Relaxed structures: LaAg4Zn8

One point defect at a time was put into LaAg4Zn8: Zn vacancy (site 4 of 4); Ag vacancy (site 1 of 2). The perfect cell has 26 atoms. Its lattice was held, and the atoms relaxed.

A neutral Zn vacancy (site 4 of 4) in LaAg4Zn8 (C2/m), 26-atom cell, relaxed in PBEsol:
25
Lattice="-4.4997 4.499 2.7026 4.4997 4.499 2.7026 4.4997 4.5015 -8.1121" pbc="T T T"
Zn 2.766 4.487 -5.394
Zn 4.5 6.511 -5.188
Zn 3.193 9.027 -5.102
Zn 5.806 9.027 -5.102
Ag 2.13 6.751 -3.978
Zn 1.332 4.265 -3.261
Zn 4.5 10.268 -2.801
Zn 4.5 7.63 -2.663
Zn 1.733 8.986 -2.692
Ag 2.211 2.376 -1.369
Ag -1.486 6.439 -1.387
Ag 1.486 6.439 -1.387
Ag 2.369 11.25 -1.275
Zn 0 3.8 -0.95
Zn 3.168 8.764 -0.558
Zn 4.5 6.444 -0.201
La 0 0.161 0.013
Zn 2.569 4.565 0.091
La 0 8.957 0.068
Zn 0 5.556 0.815
Ag 2.289 6.875 1.334
Ag -2.157 2.365 1.413
Ag 2.157 2.365 1.413
Zn 1.931 9.064 2.794
Zn 0 7.098 2.877

A neutral Zn vacancy (site 4 of 4) in LaAg4Zn8 (C2/m), 26-atom cell, relaxed in r2SCAN:
25
Lattice="-4.5348 4.5344 2.7306 4.5348 4.5344 2.7306 4.5348 4.5359 -8.1942" pbc="T T T"
Ag 2.346 6.925 -6.747
Ag 6.724 6.925 -6.747
Zn 2.781 4.538 -5.459
Zn 4.535 6.552 -5.224
Zn 3.228 9.087 -5.122
Zn 5.842 9.087 -5.122
Ag 2.134 6.804 -4.005
Zn 1.334 4.28 -3.358
Zn 4.535 10.316 -2.838
Zn 4.535 7.678 -2.712
Zn 1.753 9.073 -2.729
Ag 2.215 2.415 -1.372
Ag -1.498 6.479 -1.394
Ag 1.498 6.479 -1.394
Ag 2.401 11.338 -1.274
Zn 0 3.935 -1.063
Zn 3.201 8.814 -0.627
Zn 4.535 6.5 -0.196
La 0 0.165 0.01
Zn 2.559 4.604 0.122
La 0 9.018 0.083
Zn 0 5.558 0.857
Ag 2.32 6.949 1.359
Zn 0 7.123 2.906
Zn 1.976 9.138 2.853

A neutral Ag vacancy (site 1 of 2) in LaAg4Zn8 (C2/m), 26-atom cell, relaxed in PBEsol:
25
Lattice="-4.4997 4.499 2.7026 4.4997 4.499 2.7026 4.4997 4.5015 -8.1121" pbc="T T T"
Zn 4.58 6.482 -5.515
Zn 2.522 4.479 -5.425
Zn 3.213 9.038 -5.305
Ag 2.25 2.251 -4.056
Ag 2.278 6.737 -4.058
Zn 1.993 9.059 -2.796
Zn 4.464 10.289 -2.829
La 4.5 4.5 -2.705
Zn -0.008 7.007 -2.726
Zn 4.515 7.718 -2.735
Zn 1.285 4.487 -2.648
Ag 2.288 11.283 -1.494
Ag 2.25 6.75 -1.353
Ag 2.211 2.216 -1.212
Zn 3.215 9.012 -0.059
La 0 0 0
Zn -0.015 5.782 0.028
Zn 4.508 6.493 0.019
Zn 0.036 3.21 0.122
Zn 2.506 4.44 0.089
Ag -2.25 2.249 1.351
Ag 2.222 6.762 1.351
Zn 1.287 4.462 2.598
Zn 1.978 9.021 2.718
Zn -0.081 7.017 2.808

A neutral Ag vacancy (site 1 of 2) in LaAg4Zn8 (C2/m), 26-atom cell, relaxed in r2SCAN:
25
Lattice="-4.5348 4.5344 2.7306 4.5348 4.5344 2.7306 4.5348 4.5359 -8.1942" pbc="T T T"
Zn 2.5 4.466 -5.528
Zn 4.588 6.432 -5.523
Zn 3.236 9.096 -5.399
Ag 2.267 2.268 -4.097
Ag 2.222 6.701 -4.109
Zn 4.554 7.776 -3.077
Zn 4.442 10.35 -3.079
Zn 2.024 9.075 -2.852
La 4.535 4.535 -2.732
Zn -0.025 6.999 -2.739
Zn 1.266 4.52 -2.594
Ag 2.349 11.318 -1.562
Ag 2.267 6.802 -1.367
Ag 2.186 2.287 -1.171
Zn 3.269 9.084 -0.139
La 0 0 0
Zn 4.56 6.606 0.006
Zn 2.511 4.53 0.118
Zn 0.093 3.255 0.345
Zn -0.019 5.828 0.344
Ag -2.267 2.267 1.365
Ag 2.313 6.903 1.376
Zn 1.299 4.509 2.666
Zn -0.053 7.172 2.79
Zn 2.035 9.138 2.795
